Relaxed structures from a DFT study of H on N's site in Si3N4 (P31c)

They can include metastable forms and reference structures, such as a clean host or a free molecule. Learned potentials proposed many of the starting structures, and made any amorphous part.

A periodic cell (HN47Si36, charge -4), relaxed in r2SCAN:
84
Lattice="3.8763 -6.7139 5.6197 -7.7525 0 5.6197 -3.8763 -6.7139 -5.6197" pbc="T T T"
N -3.832 -6.749 -4.022
N -2.628 -8.85 -2.649
N -6.325 -6.706 -2.615
N -2.603 -4.609 -2.612
N -1.54 -11.174 -1.329
N -5.03 -9.312 -1.268
N -8.752 -6.407 -1.291
N -0.974 -6.33 -1.312
N -5.591 -4.382 -1.299
N -1.136 -2.646 -1.287
N -3.859 -6.708 -1.231
Si -5.45 -6.13 -1.211
Si -2.554 -5.627 -1.182
Si -3.283 -8.512 -0.906
Si -6.153 -9.603 -0.02
Si -7.933 -7.267 -0.022
Si -0.426 -7.336 0.029
Si -5.232 -3.28 -0.027
Si -2.287 -2.906 0.005
Si -1.662 -9.808 0.114
N -6.297 -6.736 0.186
N -2.648 -4.582 0.204
H -3.758 -8.643 0.605
Si -2.491 -7.998 1.423
N -1.144 -10.949 1.54
N -8.75 -7.017 1.499
N -4.999 -4.074 1.524
N -1.66 -2.323 1.526
Si 0.325 -11.755 1.623
N -5.683 -9.027 1.576
Si -10.281 -7.866 1.633
Si -5.45 -7.284 1.617
N -1.002 -6.931 1.61
Si -3.524 -5.039 1.644
Si -1.588 -0.582 1.636
N -3.857 -6.689 1.693
N -7.727 -4.462 2.442
N -3.877 -11.16 2.498
N 0.052 -4.456 2.557
Si -2.283 -10.437 2.708
Si -4.068 -12.847 2.8
Si -5.236 -10.14 2.82
Si -7.95 -6.155 2.786
Si -0.185 -6.139 2.838
Si -6.155 -3.834 2.786
Si -9.097 -3.455 2.785
Si 1.634 -3.801 2.872
Si -1.294 -3.412 2.858
N -6.481 -11.347 3.015
N -6.312 -6.67 2.992
N 1.439 -6.739 3.04
N -2.601 -4.581 3.03
N -6.518 -2.144 3.019
N -2.664 -8.797 3.093
N -5.57 -4.409 4.333
N -5.066 -9.325 4.359
N -1.003 -6.383 4.381
Si 2.297 -6.126 4.427
Si -2.555 -5.596 4.438
Si -7.415 -1.726 4.442
Si -6.423 -12.314 4.454
Si -3.572 -8.409 4.46
N -3.891 -6.702 4.494
Si -5.54 -6.161 4.461
N -7.816 -8.987 5.334
N 0.013 -8.952 5.311
N -3.867 -2.244 5.278
Si -6.261 -9.604 5.617
Si -0.19 -7.259 5.622
Si -5.205 -3.288 5.611
N -6.486 -11.319 5.841
N -6.379 -6.78 5.814
N 1.46 -6.761 5.82
N -2.673 -4.585 5.831
N -6.474 -2.13 5.804
N -2.633 -8.829 5.859
N -5.568 -9.039 7.144
N -5.021 -4.102 7.135
Si -5.546 -7.302 7.233
N -1.013 -7.018 7.156
Si -2.554 -7.832 7.262
N -3.886 -6.725 7.268
Si -3.563 -5.019 7.26
N -3.834 -6.755 10.066

A periodic cell (HN47Si36, charge -3, atomic moments summing to 0.4 μB), relaxed in r2SCAN:
84
Lattice="3.8763 -6.7139 5.6197 -7.7525 0 5.6197 -3.8763 -6.7139 -5.6197" pbc="T T T"
N -3.856 -6.717 -4.014
N -2.667 -8.849 -2.663
N -6.315 -6.709 -2.606
N -2.623 -4.614 -2.614
N -1.558 -11.139 -1.319
N -5.056 -9.326 -1.289
N -8.754 -6.409 -1.277
N -0.978 -6.354 -1.289
N -5.557 -4.418 -1.277
N -1.144 -2.645 -1.292
N -3.833 -6.752 -1.194
Si -5.44 -6.172 -1.189
Si -2.553 -5.631 -1.183
Si -3.382 -8.574 -0.961
Si -1.637 -9.757 0.044
Si -6.167 -9.609 -0.018
Si -7.94 -7.272 -0.007
Si -0.298 -7.282 0.037
Si -5.216 -3.287 -0.012
Si -2.29 -2.909 -0.006
N -6.294 -6.755 0.201
N -2.658 -4.587 0.201
H -3.777 -8.588 0.555
N -1.176 -10.853 1.53
Si -2.478 -7.96 1.488
N -8.757 -7.02 1.514
N -5.005 -4.084 1.533
N -1.666 -2.324 1.515
Si 0.289 -11.717 1.613
N -5.674 -9.045 1.574
Si -10.302 -7.846 1.628
Si -5.445 -7.305 1.628
N -0.987 -6.925 1.584
Si -3.529 -5.04 1.645
Si -1.6 -0.586 1.631
N -3.844 -6.7 1.704
N -3.871 -11.178 2.512
N -7.737 -4.475 2.461
N 0.046 -4.455 2.542
Si -4.071 -12.866 2.812
Si -2.28 -10.503 2.789
Si -5.234 -10.154 2.821
Si -7.949 -6.169 2.798
Si -0.182 -6.132 2.836
Si -6.164 -3.835 2.793
Si 1.626 -3.797 2.85
Si -9.106 -3.46 2.786
Si -1.31 -3.423 2.833
N -6.482 -11.35 3.016
N -6.304 -6.679 3.002
N 1.446 -6.717 3.039
N -2.602 -4.592 3.023
N -6.525 -2.145 3.015
N -2.653 -8.839 3.073
N -5.564 -4.407 4.334
N -5.053 -9.331 4.354
N -1.001 -6.389 4.37
Si 2.291 -6.105 4.436
Si -2.547 -5.596 4.436
Si -7.426 -1.719 4.436
Si -6.425 -12.313 4.456
Si -3.561 -8.419 4.451
N -3.872 -6.713 4.483
Si -5.511 -6.152 4.452
N 0.014 -8.953 5.306
N -7.799 -8.945 5.31
N -3.873 -2.245 5.284
Si -6.251 -9.596 5.608
Si -0.191 -7.26 5.619
Si -5.215 -3.279 5.612
N -6.513 -11.301 5.834
N -2.623 -8.839 5.847
N -6.336 -6.751 5.827
N 1.452 -6.744 5.823
N -2.67 -4.589 5.829
N -6.486 -2.118 5.803
N -5.573 -9.038 7.142
N -5.02 -4.101 7.134
N -1.006 -7.026 7.157
Si -2.547 -7.839 7.256
Si -5.519 -7.302 7.251
N -3.872 -6.727 7.266
Si -3.56 -5.02 7.258
N -3.843 -6.743 10.067

A periodic cell (HN47Si36, charge -1, atomic moments summing to 0.5 μB), relaxed in r2SCAN:
84
Lattice="3.8763 -6.7139 5.6197 -7.7525 0 5.6197 -3.8763 -6.7139 -5.6197" pbc="T T T"
N -3.863 -6.733 -3.965
N -6.342 -6.686 -2.594
N -2.624 -4.586 -2.595
N -2.617 -8.831 -2.467
N -1.491 -11.181 -1.329
N -5.093 -9.261 -1.269
N -8.783 -6.4 -1.269
N -1.029 -6.379 -1.268
N -5.602 -4.372 -1.263
N -1.153 -2.622 -1.274
N -3.899 -6.65 -1.204
Si -5.518 -6.112 -1.173
Si -2.572 -5.57 -1.166
Si -3.551 -8.388 -0.972
H -2.97 -9.927 -0.181
Si -1.433 -10.046 0.05
Si -6.204 -9.588 0
Si -7.983 -7.254 0.012
Si -0.243 -7.253 0.015
Si -5.234 -3.256 0.004
Si -2.299 -2.882 0.01
N -6.343 -6.719 0.219
N -2.667 -4.56 0.224
N -5.568 -9.016 1.529
Si -2.56 -7.865 1.462
N -1.035 -6.941 1.522
N -5.029 -4.065 1.541
N -1.677 -2.307 1.538
Si 0.325 -11.748 1.648
N -1.164 -10.886 1.568
Si -5.498 -7.27 1.637
N -8.784 -7.021 1.55
Si -10.307 -7.858 1.715
N -3.891 -6.676 1.673
Si -3.556 -5.001 1.653
Si -1.623 -0.571 1.651
N -3.885 -11.187 2.496
N -7.75 -4.468 2.494
N 0.03 -4.439 2.585
Si -4.104 -12.871 2.816
Si -2.312 -10.523 2.806
Si -5.229 -10.146 2.806
Si -7.978 -6.155 2.819
Si -0.224 -6.14 2.818
Si -6.177 -3.819 2.813
Si -9.104 -3.433 2.804
Si -1.337 -3.404 2.848
Si 1.619 -3.81 2.881
N -6.494 -11.323 3.021
N -2.707 -8.84 2.96
N -6.336 -6.682 3.026
N 1.413 -6.713 3.027
N -2.616 -4.577 3.035
N -6.539 -2.133 3.035
N -5.062 -9.317 4.338
Si -3.572 -8.402 4.413
N -1.026 -6.397 4.355
Si 2.28 -6.163 4.434
Si -5.511 -6.134 4.449
Si -2.56 -5.583 4.449
N -5.576 -4.395 4.353
Si -6.445 -12.304 4.455
N -3.88 -6.7 4.459
Si -7.424 -1.721 4.479
N -7.827 -8.951 5.331
N 0.003 -8.941 5.313
N -3.904 -2.229 5.325
Si -6.228 -9.596 5.614
Si -0.215 -7.253 5.623
Si -5.238 -3.278 5.644
N -6.54 -11.294 5.842
N -2.638 -8.808 5.818
N -6.333 -6.75 5.825
N 1.436 -6.734 5.831
N -2.684 -4.569 5.837
N -6.523 -2.139 5.89
N -5.578 -9.027 7.145
N -1.031 -7.017 7.156
N -5.036 -4.087 7.168
Si -2.566 -7.832 7.258
Si -5.518 -7.295 7.256
N -3.886 -6.711 7.271
Si -3.569 -5.008 7.269
N -3.852 -6.749 10.084

A periodic cell (HN47Si36, charge +1, atomic moments summing to 0.6 μB), relaxed in r2SCAN:
84
Lattice="3.8763 -6.7139 5.6197 -7.7525 0 5.6197 -3.8763 -6.7139 -5.6197" pbc="T T T"
N -3.889 -6.734 -3.975
N -2.642 -8.854 -2.63
N -6.341 -6.695 -2.592
N -2.615 -4.613 -2.596
N -1.65 -11.167 -1.313
N -5.08 -9.324 -1.312
N -8.793 -6.355 -1.255
N -1.03 -6.399 -1.273
N -5.565 -4.406 -1.282
N -1.172 -2.624 -1.284
Si -3.581 -8.445 -1.233
N -3.873 -6.723 -1.177
Si -5.509 -6.141 -1.168
Si -2.563 -5.601 -1.156
Si -0.836 -10.359 -0.073
Si -6.193 -9.596 -0.016
Si -7.977 -7.25 0.002
Si -0.237 -7.218 0.014
Si -5.236 -3.279 0.001
Si -2.321 -2.895 -0.008
N -6.331 -6.731 0.218
N -2.68 -4.581 0.212
H -2.711 -8.634 0.376
N -5.541 -9.028 1.51
N -8.805 -6.982 1.517
N -1.02 -6.98 1.543
N -5.039 -4.097 1.53
N -1.698 -2.327 1.521
N -1.169 -10.823 1.554
Si -10.311 -7.842 1.617
Si -5.503 -7.294 1.636
Si -3.571 -5.012 1.64
Si -1.65 -0.6 1.644
Si 0.281 -11.768 1.723
Si -2.527 -7.8 1.744
N -3.877 -6.712 1.667
N -3.881 -11.179 2.491
N -7.754 -4.479 2.49
N 0.01 -4.471 2.519
Si -4.101 -12.864 2.811
Si -2.318 -10.528 2.82
Si -5.234 -10.153 2.79
Si -7.977 -6.165 2.807
Si -0.218 -6.149 2.831
Si -6.18 -3.828 2.803
Si 1.582 -3.821 2.797
Si -1.363 -3.453 2.795
Si -9.095 -3.445 2.811
N -6.524 -11.303 3.006
N -6.339 -6.708 3.024
N 1.407 -6.726 3.021
N -2.631 -4.614 3.018
N -6.548 -2.143 3.029
N -2.649 -8.849 3.086
N -5.041 -9.339 4.337
N -5.57 -4.406 4.335
Si -6.472 -12.318 4.401
N -1.032 -6.406 4.351
Si 2.23 -6.202 4.434
Si -5.509 -6.137 4.441
Si -2.564 -5.591 4.449
Si -7.443 -1.726 4.448
Si -3.565 -8.413 4.484
N -3.881 -6.717 4.465
N -0.014 -8.953 5.307
N -7.784 -8.898 5.291
N -3.89 -2.224 5.311
Si -6.173 -9.509 5.607
Si -0.235 -7.269 5.628
Si -5.231 -3.277 5.608
N -6.83 -11.199 5.751
N -6.328 -6.757 5.828
N 1.414 -6.748 5.836
N -2.678 -4.571 5.825
N -6.511 -2.122 5.825
N -2.643 -8.839 5.859
N -5.566 -9.036 7.149
N -5.044 -4.105 7.136
N -1.035 -7.017 7.164
Si -3.574 -5.014 7.237
Si -2.561 -7.84 7.273
Si -5.506 -7.292 7.26
N -3.879 -6.717 7.268
N -3.883 -6.74 10.068

A periodic cell (HN47Si36, charge +2), relaxed in r2SCAN:
84
Lattice="3.8763 -6.7139 5.6197 -7.7525 0 5.6197 -3.8763 -6.7139 -5.6197" pbc="T T T"
H -3.851 -6.724 -3.968
N -2.672 -8.859 -2.584
N -6.337 -6.685 -2.582
N -2.617 -4.598 -2.583
N -1.694 -11.118 -1.28
N -5.042 -9.335 -1.285
N -3.875 -6.715 -1.271
N -8.778 -6.399 -1.278
N -1.02 -6.41 -1.282
N -5.561 -4.395 -1.285
N -1.152 -2.624 -1.28
Si -3.58 -8.42 -1.163
Si -5.499 -6.119 -1.161
Si -2.546 -5.606 -1.162
Si -1.364 -9.969 -0.035
Si -6.18 -9.612 0.002
Si -7.95 -7.261 -0.032
Si -0.213 -7.261 0.003
Si -5.232 -3.271 0.003
Si -2.311 -2.913 -0.036
N -2.637 -8.821 0.21
N -6.318 -6.733 0.211
N -2.67 -4.589 0.21
N -1.179 -10.812 1.523
N -5.57 -9.029 1.528
N -8.772 -6.998 1.524
N -1.023 -7.026 1.529
N -5.03 -4.087 1.53
N -1.673 -2.335 1.522
Si -2.556 -7.83 1.639
Si -5.501 -7.299 1.64
N -3.875 -6.715 1.613
Si -3.568 -5.015 1.64
Si 0.349 -11.499 1.651
Si -10.143 -7.966 1.65
Si -1.848 -0.669 1.651
N -3.88 -11.18 2.487
N -7.738 -4.477 2.488
N -0.004 -4.487 2.488
Si -4.13 -12.849 2.801
Si -2.327 -10.522 2.826
Si -5.236 -10.147 2.806
Si -7.947 -6.151 2.825
Si -0.222 -6.177 2.808
Si 1.565 -3.864 2.8
Si -6.166 -3.819 2.808
Si -1.35 -3.472 2.826
Si -9.06 -3.427 2.799
N -6.507 -11.319 3.037
N -2.659 -8.84 3.025
N -6.323 -6.704 3.025
N 1.428 -6.694 3.039
N -2.641 -4.6 3.025
N -6.546 -2.132 3.039
N -5.027 -9.33 4.334
N -1.032 -6.403 4.337
N -5.563 -4.408 4.337
Si -6.432 -12.304 4.458
Si -3.555 -8.409 4.451
N -3.875 -6.714 4.455
Si -5.503 -6.143 4.452
Si 2.244 -6.134 4.459
Si -2.567 -5.591 4.452
Si -7.438 -1.705 4.46
N -7.753 -8.953 5.304
N 0.003 -8.954 5.304
N -3.875 -2.235 5.305
Si -6.166 -9.569 5.602
Si -0.257 -7.272 5.604
Si -5.204 -3.3 5.606
N -6.529 -11.281 5.842
N -2.627 -8.821 5.838
N -6.322 -6.741 5.84
N 1.408 -6.73 5.843
N -2.674 -4.581 5.839
N -6.504 -2.13 5.843
N -5.567 -9.029 7.152
N -1.025 -7.026 7.153
N -5.03 -4.089 7.155
Si -2.562 -7.839 7.268
Si -5.505 -7.291 7.268
N -3.875 -6.715 7.301
Si -3.559 -5.015 7.268
N -3.875 -6.714 10.196

A periodic cell (HN47Si36), relaxed in r2SCAN:
84
Lattice="3.8763 -6.7139 5.6197 -7.7525 0 5.6197 -3.8763 -6.7139 -5.6197" pbc="T T T"
Si -2.763 -7.965 -3.99
H -3.963 -6.069 -3.956
N -2.637 -8.919 -2.56
N -6.24 -6.731 -2.646
N -2.615 -4.509 -2.56
N -5.047 -9.367 -1.291
N -3.874 -6.73 -1.291
N -8.736 -6.406 -1.292
N -1.031 -6.388 -1.283
N -5.57 -4.412 -1.286
N -1.148 -2.614 -1.273
N -1.667 -11.135 -1.241
Si -3.578 -8.44 -1.195
Si -5.511 -6.152 -1.195
Si -2.567 -5.595 -1.205
Si -1.351 -9.918 -0.038
Si -6.183 -9.625 -0.004
Si -8.017 -7.287 0.015
Si -0.217 -7.235 -0.005
Si -5.224 -3.287 -0.007
Si -2.32 -2.952 -0.023
N -2.645 -8.791 0.192
N -6.348 -6.758 0.207
N -2.694 -4.632 0.197
N -1.138 -10.569 1.548
N -5.553 -9.05 1.518
N -8.942 -7.014 1.513
N -1.011 -7.04 1.545
N -5.026 -4.1 1.53
N -1.801 -2.472 1.55
Si -2.56 -7.836 1.636
Si -5.517 -7.316 1.628
N -3.893 -6.73 1.616
Si -3.566 -5.036 1.639
Si 0.328 -11.433 1.655
Si -1.458 -0.778 1.656
N -3.844 -11.207 2.482
N -7.749 -4.491 2.477
N 0.017 -4.526 2.521
Si -4.023 -12.909 2.787
Si -2.3 -10.501 2.812
Si -5.203 -10.171 2.795
Si -8.023 -6.184 2.779
Si -0.193 -6.207 2.84
Si 1.591 -3.882 2.83
Si -6.174 -3.847 2.804
Si -1.361 -3.53 2.821
Si -9.058 -3.409 2.806
N -6.481 -11.325 3.034
N -2.681 -8.83 3.033
N -6.361 -6.719 3.006
N -2.623 -4.687 3.036
N -6.542 -2.155 3.026
N 1.469 -6.703 3.056
N -5.021 -9.323 4.314
N -5.549 -4.428 4.325
N -0.983 -6.433 4.383
Si -5.512 -6.156 4.431
Si -6.385 -12.288 4.479
Si -3.557 -8.419 4.457
N -3.878 -6.731 4.469
Si 2.297 -6.154 4.5
Si -2.538 -5.638 4.475
Si -7.42 -1.727 4.461
N -7.743 -8.906 5.247
N 0.005 -8.981 5.275
N -3.887 -2.261 5.338
Si -6.167 -9.544 5.579
Si -0.149 -7.303 5.646
Si -5.216 -3.33 5.631
N -6.511 -11.215 5.822
N -2.626 -8.842 5.84
N -6.318 -6.726 5.842
N -2.658 -4.601 5.842
N -6.523 -2.224 5.823
N 1.531 -6.825 5.875
N -5.553 -9.009 7.136
N -0.983 -7.059 7.161
N -5.024 -4.146 7.164
Si -2.528 -7.853 7.265
Si -5.483 -7.282 7.268
N -3.843 -6.729 7.298
Si -3.537 -5.03 7.277
N -3.811 -6.721 10.191

A periodic cell (HN47Si36, charge -2), relaxed in r2SCAN:
84
Lattice="3.8763 -6.7139 5.6197 -7.7525 0 5.6197 -3.8763 -6.7139 -5.6197" pbc="T T T"
Si -5.218 -7.211 -4.006
H -2.859 -6.388 -3.51
N -2.608 -8.894 -2.564
N -6.321 -6.734 -2.618
N -2.738 -4.444 -2.534
N -1.684 -11.116 -1.263
N -5.025 -9.369 -1.289
N -3.887 -6.709 -1.294
N -8.762 -6.415 -1.278
N -1.043 -6.382 -1.31
N -5.615 -4.394 -1.29
N -1.171 -2.613 -1.264
Si -3.573 -8.414 -1.225
Si -5.52 -6.138 -1.233
Si -2.586 -5.558 -1.23
Si -1.373 -9.924 -0.019
Si -6.167 -9.631 -0.019
Si -7.947 -7.315 -0.018
Si -0.239 -7.24 -0.027
Si -5.25 -3.28 -0.014
Si -2.332 -2.902 0.018
N -2.66 -8.77 0.181
N -6.3 -6.765 0.174
N -2.702 -4.606 0.206
N -5.583 -9.046 1.53
N -8.676 -7.174 1.511
N -1.029 -7.027 1.53
N -5.062 -4.099 1.526
N -1.811 -2.37 1.549
N -1.176 -10.534 1.558
Si -2.575 -7.83 1.628
Si -5.517 -7.305 1.616
N -3.894 -6.714 1.62
Si -3.581 -5.016 1.633
Si 0.123 -11.758 1.701
Si -10.452 -7.841 1.657
N -3.89 -11.201 2.491
N -7.803 -4.487 2.483
N -0.003 -4.491 2.499
Si -4.06 -12.912 2.795
Si -2.337 -10.489 2.796
Si -5.241 -10.172 2.815
Si -7.991 -6.208 2.753
Si -0.22 -6.172 2.816
Si -6.224 -3.841 2.799
Si 1.578 -3.842 2.813
Si -1.382 -3.453 2.778
Si -9.158 -3.425 2.818
N -6.516 -11.332 3.042
N -2.743 -8.818 3.03
N -6.325 -6.683 3.006
N 1.436 -6.679 3.024
N -2.638 -4.648 3.028
N -6.571 -2.149 3.023
N -5.578 -4.409 4.325
N -5.064 -9.356 4.355
N -1.018 -6.428 4.353
Si -5.52 -6.13 4.436
Si -6.422 -12.312 4.494
Si -3.607 -8.421 4.466
N -3.896 -6.719 4.472
Si 2.254 -6.135 4.479
Si -2.554 -5.621 4.455
Si -7.445 -1.727 4.478
N -7.76 -8.917 5.249
N -3.854 -2.288 5.243
N -0.03 -8.967 5.285
Si -6.227 -9.626 5.634
Si -0.185 -7.285 5.639
Si -5.217 -3.287 5.609
N -2.659 -8.838 5.838
N 1.443 -6.764 5.827
N -6.344 -6.712 5.829
N -2.652 -4.607 5.844
N -6.488 -2.16 5.818
N -6.603 -11.299 5.862
N -5.582 -9.012 7.14
N -1.037 -7.035 7.149
N -5.027 -4.118 7.143
Si -2.564 -7.849 7.265
Si -5.518 -7.287 7.252
N -3.88 -6.724 7.278
Si -3.557 -5.027 7.269
N -3.861 -6.729 10.139

A periodic cell (HN47Si36, charge -4), relaxed in r2SCAN:
84
Lattice="3.8763 -6.7139 5.6197 -7.7525 0 5.6197 -3.8763 -6.7139 -5.6197" pbc="T T T"
Si -5.194 -7.179 -4.028
N -2.62 -8.845 -2.562
N -6.301 -6.717 -2.623
N -2.756 -4.414 -2.501
N -5.033 -9.372 -1.261
N -8.702 -6.434 -1.271
N -1.027 -6.356 -1.276
Si -2.597 -5.582 -1.259
N -5.632 -4.399 -1.26
N -1.708 -11.1 -1.249
Si -3.567 -8.417 -1.221
N -3.901 -6.716 -1.234
Si -5.519 -6.144 -1.219
N -1.187 -2.637 -1.233
Si -1.365 -9.94 0.024
Si -6.171 -9.638 0.014
Si -7.931 -7.332 0.011
Si -0.249 -7.221 -0.002
Si -5.263 -3.288 0.008
Si -2.356 -2.927 0.035
N -2.668 -8.78 0.207
N -6.278 -6.786 0.189
N -2.727 -4.631 0.206
H -10.294 -6.622 0.351
N -1.051 -7.004 1.544
N -1.155 -10.558 1.584
N -5.595 -9.061 1.572
Si -2.581 -7.839 1.646
Si -5.525 -7.317 1.647
N -8.551 -7.228 1.582
Si -3.584 -5.024 1.645
N -5.069 -4.1 1.553
N -1.876 -2.391 1.567
Si 0.249 -11.903 1.71
Si -10.441 -7.554 1.676
N -3.9 -6.725 1.656
N -3.886 -11.193 2.51
N -7.81 -4.481 2.504
N -0.015 -4.466 2.515
Si -4.046 -12.908 2.809
Si -2.313 -10.498 2.8
Si -7.98 -6.205 2.788
Si -0.244 -6.144 2.826
Si -6.231 -3.835 2.83
Si 1.567 -3.776 2.83
Si -9.174 -3.418 2.841
Si -1.399 -3.436 2.794
Si -5.262 -10.207 2.864
N -6.301 -6.655 3.037
N 1.39 -6.67 3.019
N -6.587 -2.151 3.042
N -6.504 -11.383 3.108
N -2.727 -8.819 3.056
N -2.645 -4.653 3.05
N -5.072 -9.329 4.371
N -1.039 -6.429 4.362
N -5.581 -4.398 4.357
Si -3.606 -8.418 4.479
N -3.894 -6.716 4.491
Si -5.513 -6.115 4.467
Si 2.221 -6.123 4.467
Si -2.563 -5.614 4.485
Si -7.475 -1.722 4.522
Si -6.417 -12.442 4.671
N -0.051 -8.975 5.292
N -7.777 -8.886 5.272
N -3.853 -2.306 5.262
Si -0.201 -7.291 5.646
Si -6.242 -9.59 5.651
Si -5.249 -3.258 5.655
N -6.348 -6.704 5.849
N 1.404 -6.749 5.816
N -6.601 -11.221 5.877
N -2.669 -8.839 5.861
N -2.645 -4.614 5.882
N -6.513 -2.156 5.853
N -5.581 -8.99 7.164
N -1.04 -7.041 7.166
N -5.023 -4.109 7.179
Si -2.577 -7.844 7.292
Si -5.522 -7.271 7.276
N -3.888 -6.718 7.256
Si -3.55 -5.024 7.332
N -3.952 -6.752 9.982

A periodic cell (HN47Si36, charge -3, atomic moments summing to 0.5 μB), relaxed in r2SCAN:
84
Lattice="3.8763 -6.7139 5.6197 -7.7525 0 5.6197 -3.8763 -6.7139 -5.6197" pbc="T T T"
Si -5.182 -7.208 -4.019
N -2.644 -8.859 -2.579
N -6.277 -6.707 -2.621
N -2.701 -4.534 -2.574
N -5.037 -9.365 -1.261
N -1.028 -6.351 -1.266
N -5.61 -4.397 -1.262
N -1.196 -2.651 -1.257
N -1.707 -11.1 -1.248
Si -3.57 -8.416 -1.218
N -3.89 -6.715 -1.229
N -8.725 -6.432 -1.243
Si -5.513 -6.143 -1.2
Si -2.589 -5.58 -1.222
Si -1.366 -9.923 0.003
Si -6.172 -9.633 0.018
Si -7.948 -7.319 0.043
Si -0.244 -7.211 0.005
Si -5.252 -3.279 0.008
Si -2.344 -2.909 0.035
N -2.667 -8.777 0.203
N -6.292 -6.777 0.206
N -2.724 -4.61 0.207
H -10.426 -6.577 0.481
N -1.046 -7.007 1.55
N -5.057 -4.094 1.549
Si 0.161 -11.794 1.649
N -1.164 -10.54 1.58
N -5.586 -9.06 1.57
Si -2.579 -7.834 1.644
Si -10.492 -7.689 1.61
N -8.635 -7.189 1.601
Si -3.581 -5.019 1.649
N -1.839 -2.373 1.567
Si -5.516 -7.317 1.653
N -3.895 -6.719 1.652
N -3.883 -11.201 2.525
N -7.786 -4.488 2.498
N -0.014 -4.475 2.514
Si -4.045 -12.914 2.827
Si -2.323 -10.495 2.815
Si -7.976 -6.203 2.801
Si -0.239 -6.152 2.833
Si -6.215 -3.837 2.826
Si 1.566 -3.797 2.825
Si -9.159 -3.445 2.813
Si -1.389 -3.44 2.8
Si -5.257 -10.204 2.86
N -6.306 -6.672 3.041
N 1.398 -6.675 3.027
N -2.64 -4.647 3.048
N -6.577 -2.154 3.037
N -6.501 -11.383 3.101
N -2.723 -8.818 3.052
N -5.066 -9.324 4.366
N -1.026 -6.42 4.376
N -5.566 -4.404 4.351
Si -3.599 -8.414 4.478
N -3.886 -6.715 4.488
Si -5.507 -6.122 4.466
Si 2.228 -6.125 4.468
Si -2.557 -5.61 4.485
Si -7.478 -1.736 4.491
Si -6.433 -12.414 4.643
N -0.037 -8.965 5.294
N -7.781 -8.873 5.261
N -3.859 -2.289 5.294
Si -6.242 -9.568 5.631
Si -5.238 -3.276 5.648
Si -0.185 -7.282 5.657
N -6.633 -11.198 5.846
N 1.435 -6.755 5.832
N -6.521 -2.179 5.833
N -2.658 -8.835 5.857
N -6.342 -6.706 5.852
N -2.651 -4.608 5.88
N -5.591 -9.001 7.16
N -1.026 -7.045 7.178
N -5.025 -4.115 7.177
Si -2.568 -7.844 7.289
Si -5.518 -7.277 7.279
N -3.883 -6.723 7.261
Si -3.55 -5.027 7.325
N -3.94 -6.757 9.998

A periodic cell (HN47Si36, charge -1, atomic moments summing to 0.5 μB), relaxed in r2SCAN:
84
Lattice="3.8763 -6.7139 5.6197 -7.7525 0 5.6197 -3.8763 -6.7139 -5.6197" pbc="T T T"
H -4.362 -6.05 -3.887
N -2.608 -8.895 -2.576
N -6.323 -6.773 -2.601
N -2.617 -4.528 -2.573
N -5.023 -9.378 -1.295
N -3.87 -6.729 -1.307
N -8.751 -6.415 -1.268
N -1.008 -6.386 -1.291
N -5.575 -4.418 -1.297
N -1.15 -2.625 -1.264
N -1.674 -11.127 -1.246
Si -3.559 -8.435 -1.225
Si -5.507 -6.163 -1.219
Si -2.556 -5.607 -1.223
Si -1.344 -9.916 -0.033
Si -6.16 -9.632 -0.011
Si -7.953 -7.297 0.012
Si -0.206 -7.238 -0.014
Si -5.233 -3.299 -0.012
Si -2.335 -2.95 -0.022
N -2.638 -8.784 0.182
N -6.294 -6.763 0.196
N -2.696 -4.638 0.183
N -5.549 -9.054 1.525
N -8.728 -7.088 1.536
N -1.002 -7.04 1.536
N -5.022 -4.098 1.534
N -1.849 -2.464 1.548
N -1.111 -10.532 1.555
Si -10.454 -7.813 1.642
Si -2.549 -7.839 1.629
Si -5.495 -7.316 1.629
N -3.872 -6.729 1.618
Si -3.557 -5.035 1.631
Si 0.303 -11.552 1.661
Si -1.495 -0.741 1.663
N -3.847 -11.214 2.482
N -7.734 -4.487 2.49
N 0.022 -4.511 2.506
Si -4.057 -12.918 2.804
Si -2.295 -10.502 2.798
Si -5.203 -10.18 2.803
Si -7.959 -6.193 2.779
Si -0.193 -6.193 2.827
Si -6.166 -3.837 2.816
Si 1.597 -3.847 2.819
Si -1.361 -3.511 2.803
Si -9.063 -3.425 2.811
N -6.48 -11.339 3.039
N -2.694 -8.832 3.029
N -6.302 -6.7 3.02
N 1.459 -6.702 3.049
N -2.616 -4.684 3.03
N -6.548 -2.15 3.034
N -5.023 -9.342 4.329
N -5.537 -4.412 4.34
N -0.995 -6.437 4.362
Si -5.49 -6.139 4.448
Si -6.4 -12.31 4.49
Si -3.563 -8.424 4.458
N -3.867 -6.731 4.479
Si 2.268 -6.151 4.504
Si -2.534 -5.635 4.468
Si -7.422 -1.724 4.488
N -7.731 -8.909 5.239
N -0.015 -8.988 5.261
N -3.851 -2.27 5.296
Si -6.174 -9.572 5.597
Si -0.178 -7.307 5.635
Si -5.205 -3.291 5.635
N -6.534 -11.246 5.832
N -2.636 -8.853 5.842
N -6.311 -6.723 5.844
N -2.638 -4.609 5.845
N -6.486 -2.17 5.833
N 1.467 -6.813 5.857
N -5.551 -9.019 7.141
N -1.01 -7.056 7.154
N -5.008 -4.13 7.16
Si -2.543 -7.858 7.268
Si -5.488 -7.289 7.272
N -3.853 -6.729 7.295
Si -3.534 -5.031 7.274
N -3.842 -6.721 10.179
